Relaxed structures from a DFT study of interstitial B in GaAs (F-43m)

They can include metastable forms and reference structures, such as a clean host or a free molecule. Learned potentials proposed many of the starting structures, and made any amorphous part.

A periodic cell (As64BGa64, charge -1), relaxed in r2SCAN:
129
Lattice="-11.336 0 11.336 0 11.336 11.336 -11.336 11.336 0" pbc="T T T"
Ga -5.655 5.644 0.02
Ga -10.767 9.386 1.934
Ga -11.308 14.006 2.709
Ga -2.809 5.639 2.842
Ga -8.548 5.722 2.844
As -4.264 4.249 4.247
As -7.069 7.096 4.239
As -9.893 9.963 4.181
As -12.787 12.721 4.213
Ga -2.825 2.835 5.647
Ga -8.553 8.489 5.609
Ga -11.348 11.307 5.62
Ga -8.537 2.866 5.671
Ga -5.669 5.678 5.665
Ga -2.801 8.504 5.705
Ga -5.662 11.314 5.678
Ga -8.513 14.157 5.654
Ga -11.327 16.985 5.667
As -9.958 7.066 7.042
As -12.77 9.899 7.047
As -7.135 9.904 7.043
As -7.081 4.257 7.081
As -4.256 7.096 7.092
As -9.947 12.74 7.055
As -15.576 12.753 7.068
As -12.761 15.591 7.087
Ga -5.621 2.861 8.483
Ga -8.534 5.672 8.47
Ga -2.814 5.705 8.512
Ga -16.952 8.492 8.465
Ga -11.343 8.5 8.468
Ga -5.733 8.494 8.472
Ga -14.151 11.331 8.48
Ga -8.527 11.332 8.478
Ga -2.939 11.318 8.461
Ga -19.773 11.371 8.501
Ga -11.332 14.17 8.492
Ga -5.706 14.166 8.494
Ga -8.502 17.002 8.5
As -9.92 4.236 9.913
As -12.753 7.071 9.898
As -7.119 7.067 9.908
As -15.563 9.915 9.904
As -9.938 9.915 9.905
As -4.336 9.901 9.899
As -18.342 12.771 9.899
As -12.75 12.758 9.911
As -7.123 12.752 9.911
As -15.568 15.611 9.92
As -9.939 15.605 9.916
As -12.762 18.471 9.956
Ga -11.353 5.647 11.324
Ga -5.721 5.629 11.331
Ga -19.644 8.371 11.297
Ga -3.033 8.399 11.329
Ga -14.157 8.489 11.324
Ga -8.53 8.491 11.326
Ga -16.967 11.325 11.345
Ga -11.341 11.338 11.331
Ga -5.724 11.33 11.338
Ga -19.793 14.159 11.293
Ga -14.145 14.194 11.34
Ga -8.524 14.187 11.333
Ga -0.86 11.27 11.398
Ga -2.947 14.21 11.356
Ga -11.334 17.039 11.355
B -21.635 10.827 11.777
As -12.751 4.201 12.739
As -9.938 7.065 12.749
As -21.025 12.597 12.68
As -9.891 18.478 12.705
As -15.551 7.058 12.754
As -18.352 9.895 12.769
As -12.755 9.917 12.753
As -7.126 9.907 12.76
As -15.559 12.765 12.751
As -9.93 12.759 12.753
As -4.345 12.771 12.773
As -18.44 15.561 12.759
As -12.759 15.622 12.77
As -7.134 15.621 12.765
As -15.684 18.324 12.792
As -13.213 21.088 12.946
Ga -16.942 8.494 14.176
Ga -11.339 8.499 14.171
Ga -5.712 8.487 14.182
Ga -14.156 11.346 14.18
Ga -8.525 11.341 14.181
Ga -16.954 14.203 14.167
Ga -11.333 14.199 14.168
Ga -5.736 14.199 14.182
Ga -19.865 16.973 14.172
Ga -3.058 11.348 14.292
Ga -19.661 11.369 14.279
Ga -14.106 17.083 14.255
As -12.603 18.588 15.411
As -21.292 15.51 15.534
As -12.746 7.079 15.596
As -15.548 9.914 15.611
As -9.934 9.916 15.603
As -18.314 12.813 15.638
As -12.745 12.77 15.593
As -7.123 12.765 15.608
As -15.559 15.615 15.583
As -9.954 15.63 15.605
As -18.46 18.396 15.601
As -15.696 21.211 15.695
Ga -11.47 17.076 16.929
Ga -14.107 19.745 16.919
Ga -11.346 11.346 17.022
Ga -5.726 11.341 17.045
Ga -14.182 14.175 17.009
Ga -17.008 16.991 17.003
Ga -19.861 19.823 17.024
As -15.629 12.757 18.401
As -9.918 12.752 18.441
As -18.452 15.583 18.405
As -12.755 15.584 18.418
As -15.563 18.415 18.381
As -18.433 21.237 18.436
As -12.732 9.934 18.478
As -21.285 18.446 18.473
Ga -11.346 14.168 19.839
Ga -14.186 16.991 19.824
Ga -22.607 19.947 19.982
As -12.971 12.853 21.162
As -15.63 15.596 21.243
As -18.304 18.349 21.19
As -20.987 21.298 21.382

A periodic cell (As64BGa64, atomic moments summing to 0.6 μB), relaxed in r2SCAN:
129
Lattice="-11.336 0 11.336 0 11.336 11.336 -11.336 11.336 0" pbc="T T T"
Ga -5.665 2.836 2.838
Ga -14.165 11.339 2.841
As -4.244 4.254 4.25
As -7.05 7.018 4.154
As -9.972 9.948 4.165
As -12.745 12.755 4.255
Ga -8.411 8.574 5.422
Ga -8.5 2.839 5.665
Ga -2.832 2.834 5.663
Ga -11.295 5.711 5.701
Ga -5.679 5.658 5.659
Ga -0.004 5.663 5.667
Ga -14.163 8.505 5.669
Ga -17.003 11.335 5.67
Ga -11.338 11.322 5.665
B -7.048 9.932 6.193
As -9.815 7.183 7.018
As -7.083 4.253 7.085
As -4.258 7.091 7.075
As -12.75 9.924 7.089
As -15.587 12.758 7.08
As -9.926 12.762 7.082
As -12.759 15.587 7.086
As -7.428 9.614 8.018
Ga -8.503 0.004 8.5
Ga -11.339 2.845 8.495
Ga -5.666 2.837 8.502
Ga -14.155 5.669 8.492
Ga -8.492 5.705 8.477
Ga -2.84 5.668 8.498
Ga -17 8.504 8.499
Ga -11.293 8.515 8.474
Ga 0 8.501 8.502
Ga -14.171 11.342 8.501
Ga -11.347 14.176 8.505
Ga -8.504 17.007 8.502
Ga -5.515 8.325 8.76
Ga -8.695 11.523 8.781
As -9.913 4.276 9.89
As -12.723 7.092 9.89
As -15.584 9.923 9.916
As -18.42 12.756 9.915
As -12.76 12.756 9.927
As -15.587 15.587 9.925
As -9.923 15.591 9.919
As -12.762 18.423 9.915
As -7.075 6.973 10.042
As -10.034 9.936 10.046
As -4.193 9.939 9.978
As -7.06 12.821 9.987
Ga -8.509 2.849 11.311
Ga -11.332 5.671 11.326
Ga -19.838 8.505 11.331
Ga -14.153 8.496 11.308
Ga -17.005 11.337 11.335
Ga -14.17 14.176 11.335
Ga -11.344 17.007 11.33
Ga -8.506 8.5 11.358
Ga -5.67 11.332 11.363
Ga -11.41 11.359 11.423
Ga -8.517 14.2 11.372
Ga -16.987 16.931 11.421
Ga -14.145 19.828 11.372
As -12.751 4.253 12.742
As -15.567 7.068 12.709
As -18.422 9.921 12.749
As -21.274 12.774 12.713
As -15.586 12.758 12.746
As -7.076 15.586 12.748
As -9.924 18.42 12.741
As -9.925 7.077 12.765
As -12.78 9.902 12.781
As -7.086 9.917 12.767
As -9.93 12.767 12.783
As -4.244 12.757 12.761
As -18.442 15.558 12.783
As -12.752 15.59 12.754
As -15.575 18.409 12.777
As -12.752 21.266 12.751
Ga -16.975 8.484 14.123
Ga -19.858 11.366 14.127
Ga -8.514 16.975 14.136
Ga -11.364 19.829 14.143
Ga -11.339 2.835 14.161
Ga -14.169 5.667 14.158
Ga -11.34 8.495 14.182
Ga -14.16 11.347 14.159
Ga -8.505 11.34 14.18
Ga -16.996 14.181 14.164
Ga -11.342 14.189 14.194
Ga -19.844 17 14.185
Ga -14.154 17.001 14.192
Ga -16.997 19.835 14.179
As -15.544 9.905 15.521
As -18.436 12.79 15.525
As -12.761 7.077 15.592
As -9.923 9.919 15.59
As -12.759 12.758 15.592
As -7.081 12.755 15.589
As -21.261 15.577 15.592
As -15.584 15.586 15.592
As -9.919 15.601 15.598
As -18.419 18.42 15.591
As -12.742 18.421 15.599
As -15.582 21.257 15.591
Ga -17.045 11.287 16.846
Ga -14.169 8.519 16.993
Ga -8.503 8.502 17.004
Ga -11.338 11.341 17.004
Ga -19.821 14.171 16.997
Ga -14.192 14.152 17.02
Ga -17 17.005 17.005
As -12.752 9.917 18.419
As -15.649 12.689 18.367
As -9.918 12.758 18.419
As -18.422 15.59 18.42
As -12.746 15.591 18.404
As -21.259 18.418 18.416
As -15.582 18.423 18.42
As -18.422 21.255 18.42
Ga -14.186 11.344 19.805
Ga -16.993 14.157 19.803
As -12.769 12.757 21.23
As -15.579 15.575 21.228
As -18.419 18.422 21.249
As -21.258 21.257 21.251
Ga -11.353 11.342 22.65
Ga -16.999 16.989 22.646
Ga -14.171 14.169 22.664

A periodic cell (As64BGa64, charge +2, atomic moments summing to 0.6 μB), relaxed in r2SCAN:
129
Lattice="-11.336 0 11.336 0 11.336 11.336 -11.336 11.336 0" pbc="T T T"
Ga -5.67 2.847 2.834
Ga -8.559 11.383 2.891
As -12.894 13.013 4.11
As -4.297 4.33 4.228
As -7.079 7.08 4.229
As -9.989 9.705 4.32
Ga -5.668 0.008 5.662
Ga -2.911 2.981 5.69
Ga -5.687 5.697 5.69
B -11.336 10.18 5.668
Ga -11.334 12.213 5.672
Ga -8.44 8.38 5.761
As -12.685 9.709 7.017
As -7.065 4.224 7.083
As -9.896 6.982 7.11
As -4.261 7.113 7.087
As -7.087 9.92 7.086
As -15.566 12.769 7.053
As -12.759 15.658 7.092
As -9.773 13.015 7.23
Ga -14.112 11.384 8.445
Ga -8.466 5.598 8.538
Ga -2.851 5.712 8.518
Ga -16.997 8.538 8.498
Ga -5.671 8.506 8.521
Ga -8.485 11.319 8.519
Ga -2.836 11.342 8.505
Ga -16.987 14.158 8.513
Ga -11.245 8.383 8.563
Ga -11.357 14.318 8.581
As -9.922 4.224 9.941
As -12.775 7.082 9.923
As -7.084 7.073 9.921
As -9.918 9.92 9.917
As -4.253 9.93 9.922
As -15.542 9.953 9.876
As -18.421 12.746 9.918
As -12.72 12.77 9.899
As -7.084 12.767 9.921
As -15.582 15.591 9.913
As -12.754 18.447 9.928
As -9.895 15.667 9.965
Ga -11.343 0.009 11.335
Ga -14.17 2.847 11.335
Ga -17.004 5.687 11.337
Ga -11.315 5.699 11.317
Ga -19.843 8.537 11.342
Ga -14.165 8.537 11.33
Ga -8.485 8.505 11.334
Ga -2.852 8.505 11.338
Ga -17.004 11.345 11.336
Ga -11.329 11.343 11.337
Ga -5.667 11.346 11.337
Ga -14.182 14.158 11.32
Ga -8.502 14.183 11.34
Ga -17.004 16.997 11.336
Ga -19.825 14.158 11.352
Ga -11.357 17.034 11.355
As -12.777 4.332 12.706
As -15.602 7.131 12.737
As -9.917 7.112 12.745
As -9.911 12.756 12.744
As -12.75 15.561 12.733
As -7.078 15.594 12.747
As -9.897 18.418 12.748
As -12.748 9.937 12.75
As -7.083 9.931 12.75
As -18.464 9.953 12.797
As -15.587 12.746 12.754
As -21.287 12.769 12.775
As -4.25 12.765 12.754
As -18.428 15.592 12.759
As -15.589 18.41 12.752
As -12.754 21.256 12.754
Ga -11.316 2.982 14.092
Ga -14.206 16.934 14.134
Ga -11.43 19.716 14.107
Ga -14.182 5.728 14.159
Ga -8.486 5.712 14.155
Ga -17.01 8.536 14.175
Ga -11.331 8.524 14.169
Ga -5.667 8.506 14.153
Ga -14.165 11.342 14.175
Ga -8.499 11.342 14.168
Ga -2.849 11.319 14.156
Ga -17.02 14.159 14.158
Ga -11.337 14.156 14.164
Ga -8.506 16.985 14.174
As -12.759 7.118 15.582
As -15.591 9.937 15.593
As -9.915 9.934 15.584
As -18.442 12.77 15.618
As -12.751 12.753 15.589
As -7.075 12.757 15.579
As -15.609 15.561 15.591
As -9.913 15.562 15.582
As -21.249 15.656 15.58
As -12.777 18.318 15.564
As -18.412 18.448 15.586
As -15.586 21.256 15.586
Ga -14.23 19.719 16.913
Ga -11.336 5.727 17.004
Ga -14.172 8.524 17.01
Ga -8.5 8.524 16.999
Ga -17.003 11.345 17.011
Ga -11.335 11.34 17.004
Ga -14.176 14.156 17.002
Ga -8.495 14.156 17.006
Ga -19.759 14.319 16.984
Ga -11.336 16.944 17.004
Ga -16.985 17.035 16.984
As -12.756 9.934 18.424
As -15.596 12.757 18.429
As -9.92 12.754 18.42
As -12.76 15.562 18.428
As -18.374 15.668 18.446
As -15.591 18.418 18.443
As -21.25 18.454 18.426
As -18.417 21.272 18.415
Ga -11.341 8.524 19.84
Ga -8.506 11.342 19.833
Ga -17.001 14.184 19.839
Ga -11.334 14.157 19.845
Ga -14.166 16.986 19.835
Ga -19.826 17.066 19.851
As -12.761 12.757 21.264
As -15.592 15.594 21.262
As -18.404 18.468 21.271
As -21.261 21.273 21.259

A periodic cell (As27BGa27, charge +1), relaxed in r2SCAN:
55
Lattice="-8.502 0 8.502 0 8.502 8.502 -8.502 8.502 0" pbc="T T T"
Ga -8.61 11.254 2.937
As -4.388 4.485 4.109
As -7.112 7.089 4.214
As -10.018 9.604 4.338
Ga -2.816 3.695 5.682
Ga -5.737 5.752 5.685
Ga -8.482 8.339 5.75
B -11.332 10.233 5.67
Ga -5.69 11.284 5.671
As -12.663 9.604 6.984
As -7.037 4.186 7.057
As -9.883 6.902 7.116
As -4.261 7.106 7.091
As -7.117 9.867 7.082
As -9.763 13.014 7.238
Ga -14.064 11.253 8.394
Ga -8.455 5.521 8.544
Ga -11.248 8.338 8.521
Ga -16.99 8.516 8.512
Ga -5.693 8.477 8.521
Ga -8.512 11.294 8.489
Ga -2.842 11.282 8.517
Ga -5.662 14.114 8.496
Ga -2.856 5.764 8.574
As -7.085 7.015 9.917
As -12.787 7.089 9.889
As -15.587 9.948 9.918
As -9.918 9.869 9.886
As -4.249 9.862 9.945
As -12.724 12.689 9.869
As -7.079 12.709 9.921
As -9.881 15.593 9.948
As -9.945 4.186 9.961
Ga -11.313 5.753 11.263
Ga -14.183 8.515 11.32
Ga -8.479 8.478 11.309
Ga -11.328 11.286 11.313
Ga -5.653 11.285 11.344
Ga -14.218 14.02 11.286
Ga -8.504 14.114 11.337
Ga -11.425 16.835 11.312
As -9.909 7.106 12.741
As -12.757 9.902 12.744
As -9.903 12.68 12.739
As -12.787 15.399 12.716
As -7.052 9.863 12.752
As -15.636 12.69 12.778
Ga -8.426 5.764 14.147
Ga -14.189 16.835 14.081
Ga -11.337 8.506 14.166
Ga -8.48 11.282 14.159
Ga -11.335 14.061 14.168
As -9.913 9.9 15.588
As -12.766 12.679 15.597
As -15.554 15.593 15.623

A periodic cell (As64BGa64, charge +1), relaxed in r2SCAN:
129
Lattice="-11.336 0 11.336 0 11.336 11.336 -11.336 11.336 0" pbc="T T T"
Ga -2.835 2.837 0.004
Ga -11.343 11.335 0.01
Ga -5.664 2.837 2.832
Ga -14.15 11.33 2.853
Ga -8.62 11.321 2.951
As -12.884 13.054 4.119
As -4.302 4.324 4.232
As -7.069 7.065 4.231
As -10.005 9.647 4.331
Ga -2.917 2.982 5.692
Ga -5.688 5.688 5.689
Ga -8.456 8.359 5.736
B -11.334 10.273 5.67
Ga -16.993 11.334 5.66
Ga -5.679 11.336 5.676
Ga -11.326 12.227 5.678
As -12.672 9.645 6.999
As -7.057 4.209 7.087
As -9.894 6.959 7.109
As -4.269 7.115 7.088
As -7.111 9.911 7.073
As -15.551 12.751 7.053
As -12.764 15.663 7.097
As -9.776 13.069 7.228
Ga -14.052 11.321 8.383
Ga -8.467 5.584 8.536
Ga -2.854 5.717 8.519
Ga -11.268 8.358 8.549
Ga -16.993 8.527 8.505
Ga -5.686 8.512 8.514
Ga -19.836 11.332 8.503
Ga -8.516 11.337 8.488
Ga -2.841 11.335 8.508
Ga -16.974 14.139 8.509
Ga -5.669 14.174 8.505
Ga -11.36 14.325 8.591
As -9.916 4.21 9.946
As -12.773 7.064 9.934
As -7.086 7.068 9.917
As -9.93 9.911 9.893
As -4.258 9.922 9.924
As -15.532 9.954 9.865
As -18.418 12.742 9.921
As -12.722 12.751 9.882
As -7.09 12.751 9.914
As -15.58 15.587 9.911
As -12.757 18.448 9.934
As -9.899 15.665 9.974
Ga -17.003 5.674 11.336
Ga -11.315 5.688 11.316
Ga -19.835 8.527 11.347
Ga -14.173 8.527 11.325
Ga -8.489 8.512 11.318
Ga -17.005 11.326 11.335
Ga -11.328 11.336 11.325
Ga -5.665 11.346 11.338
Ga -14.179 14.138 11.305
Ga -8.499 14.174 11.335
Ga -17.005 16.992 11.335
Ga -2.848 8.51 11.351
Ga -19.83 14.139 11.365
Ga -11.359 17.025 11.357
As -12.772 4.325 12.701
As -15.6 7.115 12.738
As -9.916 7.115 12.734
As -12.749 9.929 12.743
As -7.078 9.923 12.745
As -15.59 12.74 12.749
As -9.909 12.748 12.741
As -12.757 15.545 12.724
As -7.079 15.583 12.749
As -9.898 18.4 12.736
As -18.474 9.954 12.807
As -4.238 12.748 12.765
As -21.285 12.751 12.789
As -18.429 15.588 12.758
As -15.587 18.404 12.752
As -12.742 21.245 12.775
Ga -11.312 2.983 14.087
Ga -8.483 5.719 14.149
Ga -14.207 16.919 14.134
Ga -11.405 19.693 14.12
Ga -14.18 5.713 14.16
Ga -17.015 8.526 14.167
Ga -11.332 8.52 14.164
Ga -5.653 8.511 14.156
Ga -14.172 11.332 14.168
Ga -8.495 11.334 14.163
Ga -17.035 14.138 14.16
Ga -11.339 14.147 14.158
Ga -8.504 16.98 14.172
As -12.761 7.115 15.58
As -15.597 9.929 15.59
As -9.915 9.93 15.582
As -12.756 12.744 15.584
As -7.072 12.747 15.577
As -18.457 12.751 15.617
As -15.617 15.544 15.582
As -9.909 15.548 15.576
As -21.24 15.664 15.573
As -12.78 18.296 15.559
As -18.404 18.449 15.583
As -15.564 21.244 15.597
Ga -14.22 19.692 16.935
Ga -11.335 5.722 17.003
Ga -14.177 8.521 17.008
Ga -8.496 8.519 16.998
Ga -11.336 11.336 17.003
Ga -14.182 14.147 17
Ga -8.491 14.146 17.006
Ga -19.749 14.325 16.98
Ga -11.337 16.928 17.002
Ga -16.982 17.025 16.982
As -12.757 9.93 18.425
As -15.599 12.748 18.43
As -9.916 12.744 18.423
As -12.762 15.547 18.429
As -18.365 15.664 18.441
As -15.602 18.4 18.443
As -21.247 18.45 18.427
As -18.412 21.264 18.416
Ga -11.341 8.519 19.843
Ga -11.333 14.147 19.849
Ga -14.167 16.978 19.836
Ga -19.827 17.051 19.849
As -12.762 12.747 21.266
As -15.59 15.583 21.261
As -18.406 18.452 21.27
As -21.259 21.263 21.263

A periodic cell (As27BGa27, charge +1), relaxed in r2SCAN:
55
Lattice="-8.502 0 8.502 0 8.502 8.502 -8.502 8.502 0" pbc="T T T"
Ga -2.812 0.133 2.811
Ga -8.436 5.605 2.849
As -4.236 4.246 4.203
As -7.059 7.092 4.207
As -9.865 9.939 4.252
Ga -2.837 2.828 5.62
Ga -5.661 5.65 5.612
Ga -8.471 8.481 5.643
Ga -11.27 5.602 5.679
As -4.251 7.095 7.011
As -12.733 9.907 7.048
As -9.867 12.707 7.007
As -7.052 4.247 7.059
As -9.904 7.089 7.052
As -7.056 9.903 7.055
Ga -2.803 5.644 8.311
Ga -8.499 5.647 8.452
Ga -11.326 8.494 8.467
Ga -5.646 8.482 8.469
Ga -14.14 11.326 8.476
Ga -8.473 11.318 8.47
As -9.906 4.242 9.877
As -12.731 7.076 9.88
As -7.106 7.098 9.862
As -15.568 9.904 9.879
As -9.905 9.915 9.869
As -4.258 9.943 9.86
As -7.061 12.746 9.868
As -12.651 12.845 9.966
As -9.995 15.458 9.983
B -11.565 14.425 11.061
Ga -8.492 2.823 11.279
Ga -5.808 5.647 11.314
Ga -11.319 5.658 11.291
Ga -14.146 8.494 11.285
Ga -8.504 8.506 11.302
Ga -11.276 11.297 11.34
Ga -5.664 11.338 11.302
As -12.649 15.46 12.633
As -9.907 7.077 12.706
As -12.742 9.908 12.71
As -7.052 9.891 12.71
As -15.61 12.701 12.751
As -9.854 12.7 12.764
Ga -8.495 5.669 14.121
Ga -11.311 8.501 14.115
Ga -14.141 11.315 14.14
Ga -14.163 16.988 14.149
Ga -8.445 11.274 14.171
As -15.57 15.57 15.55
As -9.902 9.886 15.564
As -12.745 12.74 15.557
Ga -11.31 11.33 16.955
Ga -14.146 14.168 16.968
Ga -16.975 16.978 16.967

A periodic cell (As27BGa27, charge -1), relaxed in r2SCAN:
55
Lattice="-8.502 0 8.502 0 8.502 8.502 -8.502 8.502 0" pbc="T T T"
Ga -2.86 5.636 2.836
Ga -5.711 8.435 2.82
Ga -11.273 8.498 2.884
Ga -8.486 11.311 2.859
As -4.295 4.208 4.226
As -7.138 7.112 4.298
As -9.881 9.909 4.302
Ga -5.695 5.653 5.627
Ga -2.862 2.821 5.655
Ga -11.271 5.739 5.654
Ga -2.822 8.447 5.67
Ga -8.483 14.09 5.707
Ga -8.466 8.567 5.836
As -7.111 4.247 7.073
As -4.275 7.043 7.063
As -9.942 7.103 7.093
As -12.779 9.896 7.09
As -9.965 12.716 7.106
B -7.787 9.796 7.272
As -6.096 10.667 7.53
Ga -5.696 2.827 8.493
Ga -8.549 5.661 8.486
Ga -2.842 5.673 8.5
Ga -11.421 8.431 8.529
Ga -5.63 8.492 8.489
Ga -8.776 11.078 8.508
Ga -2.841 11.331 8.508
Ga -5.735 14.053 8.474
Ga -8.526 16.969 8.502
As -7.196 12.617 9.843
As -9.908 4.227 9.941
As -12.839 6.984 9.907
As -7.132 7.122 9.873
As -15.599 9.889 9.912
As -12.784 12.767 9.905
As -9.908 15.553 9.947
As -10.108 9.847 10.039
As -4.171 9.863 9.992
Ga -5.695 5.71 11.301
Ga -5.701 11.303 11.279
Ga -8.45 14.119 11.325
Ga -8.562 8.482 11.354
Ga -11.382 11.365 11.35
As -12.674 9.823 12.647
As -7.116 9.9 12.742
As -15.535 12.734 12.745
As -9.921 12.77 12.744
As -12.748 15.589 12.741
As -9.905 6.998 12.776
Ga -13.847 11.407 13.954
Ga -5.689 8.488 14.155
Ga -8.531 11.326 14.159
As -12.631 12.863 15.547
As -9.933 9.895 15.585
As -15.593 15.562 15.586

A periodic cell (As27BGa27, charge -1), relaxed in r2SCAN:
55
Lattice="-8.502 0 8.502 0 8.502 8.502 -8.502 8.502 0" pbc="T T T"
Ga -2.829 2.822 0.029
Ga -8.556 8.506 0.096
Ga -5.664 2.821 2.843
Ga -5.764 8.51 2.86
Ga -0.147 3.153 3.024
As -9.324 8.882 3.551
As -4.21 4.208 4.24
As -6.995 6.937 4.303
B -9.878 10.597 4.254
Ga -11.256 11.247 5.573
Ga -5.712 0.024 5.72
Ga -8.524 2.842 5.691
Ga -5.608 5.553 5.673
Ga -8.473 8.327 5.727
Ga -2.86 8.508 5.669
As -7.129 9.907 7.041
As -9.932 12.718 7.019
As -7.074 4.223 7.108
As -9.984 7.083 7.127
As -4.272 7.064 7.071
As -12.755 9.958 7.064
Ga -2.874 5.55 8.402
Ga -8.497 5.69 8.465
Ga -11.4 8.528 8.516
Ga -5.681 8.514 8.475
Ga -8.531 11.342 8.474
Ga -5.692 14.17 8.515
Ga -14.237 11.23 8.557
As -9.999 15.415 9.794
As -9.953 4.35 9.867
As -12.816 7.128 9.935
As -7.097 7.109 9.903
As -9.946 9.934 9.916
As -4.243 9.882 9.941
As -12.793 12.73 9.886
As -7.093 12.718 9.913
As -15.743 9.991 10.064
Ga -11.381 5.704 11.319
Ga -5.649 5.702 11.299
Ga -8.526 8.517 11.333
Ga -11.372 11.352 11.335
Ga -8.519 14.154 11.33
Ga -11.471 16.755 11.27
As -12.783 9.921 12.749
As -9.936 7.096 12.753
As -7.109 9.925 12.764
As -9.948 12.749 12.768
As -15.518 12.886 12.786
As -12.834 15.56 12.823
Ga -8.5 5.716 14.203
Ga -14.195 11.348 14.155
Ga -11.366 14.149 14.194
As -9.934 9.907 15.605
As -12.779 12.726 15.62
As -15.619 15.633 15.651

A periodic cell (As27BGa27, charge -1), relaxed in r2SCAN:
55
Lattice="-8.502 0 8.502 0 8.502 8.502 -8.502 8.502 0" pbc="T T T"
Ga -8.707 10.995 2.712
Ga -8.515 5.692 2.836
Ga -2.883 5.68 2.836
As -7.067 7.113 4.209
As -4.247 4.228 4.251
As -9.941 9.791 4.38
Ga -5.663 5.679 5.615
Ga -0.034 5.753 5.743
Ga -11.314 11.36 5.687
Ga -11.239 5.651 5.766
Ga -8.465 8.371 5.769
As -7.022 4.163 6.987
As -4.25 7.094 7.054
As -12.619 9.791 7.065
As -7.077 9.905 7.1
As -9.891 12.774 7.113
As -9.733 6.892 7.271
Ga -14.28 11 8.302
Ga -14.17 5.694 8.491
Ga -2.76 5.751 8.472
Ga -11.232 8.369 8.541
Ga -5.659 8.484 8.505
Ga -8.486 11.324 8.52
Ga -2.881 11.33 8.458
Ga -16.828 8.798 8.681
Ga -8.229 5.331 8.769
As -12.794 7.114 9.938
As -9.902 9.903 9.931
As -4.251 9.899 9.929
As -12.694 12.77 9.873
As -7.08 12.764 9.925
As -9.843 15.678 9.895
As -10.015 4.167 9.974
As -7.012 7.079 9.992
B -15.556 9.988 9.953
As -15.062 11.955 10.446
Ga -14.368 8.684 11.137
Ga -8.498 8.481 11.347
Ga -11.361 11.329 11.324
Ga -5.677 11.32 11.331
Ga -11.328 16.981 11.341
Ga -14.046 14.259 11.467
As -12.816 9.913 12.689
As -9.935 12.756 12.724
As -9.954 7.096 12.757
As -7.075 9.893 12.757
As -15.638 12.77 12.815
As -12.645 15.602 12.861
Ga -11.378 8.553 14.133
Ga -14.183 11.33 14.144
Ga -8.544 11.327 14.127
Ga -14.161 16.979 14.182
As -9.921 9.921 15.587
As -12.785 12.761 15.569
As -15.612 15.678 15.664

A periodic cell (As27BGa27, atomic moments summing to 0.5 μB), relaxed in r2SCAN:
55
Lattice="-8.502 0 8.502 0 8.502 8.502 -8.502 8.502 0" pbc="T T T"
Ga -2.79 2.793 0.069
B -0.236 0.15 0.296
Ga -0.032 2.799 2.826
Ga -5.733 2.944 2.84
Ga -8.552 5.782 2.846
Ga -5.749 8.532 2.828
Ga -2.856 0.099 2.863
Ga -2.857 5.713 2.863
As -4.284 4.303 4.28
As -7.12 7.134 4.3
As -9.973 9.989 4.308
Ga -5.502 0.183 5.55
Ga -0.063 5.601 5.609
Ga -2.886 2.89 5.726
Ga -11.338 5.669 5.682
Ga -5.693 5.718 5.7
Ga -8.55 8.558 5.7
Ga -8.502 2.822 5.772
Ga -2.807 8.524 5.764
As -7.115 4.307 7.126
As -9.946 7.109 7.107
As -4.289 7.132 7.127
As -7.102 9.956 7.105
As -9.965 12.778 7.121
As -12.769 9.983 7.153
Ga -8.094 15.675 7.61
Ga -5.775 2.83 8.534
Ga -14.043 5.619 8.516
Ga -8.543 5.704 8.55
Ga -2.832 5.767 8.541
Ga -11.349 8.528 8.526
Ga -5.696 8.559 8.547
Ga -8.531 11.362 8.513
As -15.8 9.82 9.837
As -12.777 7.124 9.944
As -7.095 7.108 9.95
As -9.941 9.956 9.95
As -12.774 12.765 9.931
As -7.147 12.858 9.894
As -9.933 15.836 9.929
As -9.945 4.279 9.971
As -4.308 9.992 9.975
Ga -8.513 8.529 11.349
Ga -5.679 5.677 11.357
Ga -11.367 11.365 11.372
As -15.619 12.687 12.702
As -12.679 15.613 12.691
As -9.93 7.124 12.777
As -12.76 9.911 12.78
As -7.112 9.977 12.762
As -9.91 12.757 12.777
Ga -14.168 11.351 14.18
As -14.75 15.074 14.858
As -12.648 12.652 15.623
As -9.81 9.82 15.82

A periodic cell (As27BGa27, charge +1), relaxed in r2SCAN:
55
Lattice="-8.502 0 8.502 0 8.502 8.502 -8.502 8.502 0" pbc="T T T"
Ga -2.808 0.051 2.79
Ga -5.659 2.857 2.823
Ga -8.434 5.76 2.791
As -4.239 4.282 4.231
As -9.902 9.955 4.243
As -7.038 7.165 4.258
Ga -5.631 0.039 5.628
Ga -8.468 2.884 5.625
Ga -8.69 8.354 5.618
Ga -2.836 2.858 5.651
Ga -5.657 5.694 5.652
Ga -6.37 10.424 6.407
As -4.26 7.165 7.036
As -9.908 12.794 7.04
As -7.064 4.282 7.067
As -10.022 6.973 7.096
As -12.731 9.941 7.071
As -7.779 9.346 7.742
Ga -2.806 5.757 8.436
Ga -8.476 0.041 8.469
Ga -5.627 2.884 8.47
Ga -8.504 5.642 8.505
Ga -11.363 8.5 8.493
Ga -5.637 8.362 8.664
Ga -8.682 11.462 8.667
As -9.917 4.226 9.922
As -12.768 7.081 9.907
As -15.549 9.961 9.87
As -4.254 9.957 9.882
As -12.695 12.818 9.851
As -7.044 12.789 9.893
As -9.889 15.64 9.884
As -7.089 6.971 10.027
As -9.986 9.904 9.989
Ga -11.318 5.689 11.315
Ga -14.137 8.609 11.324
Ga -11.284 11.444 11.294
Ga -8.493 8.499 11.358
Ga -16.913 11.343 11.351
Ga -14.089 14.146 11.351
As -7.068 9.942 12.73
As -12.707 10.149 12.712
As -9.838 12.825 12.695
As -12.713 15.635 12.712
As -9.9 7.076 12.766
As -15.355 12.67 12.822
B -13.773 11.577 13.811
Ga -11.323 8.6 14.13
Ga -11.342 14.152 14.082
Ga -16.895 14.152 14.166
As -12.793 12.697 15.358
As -9.87 9.962 15.545
As -15.552 15.641 15.55
Ga -11.346 11.348 16.911
Ga -14.165 14.158 16.892
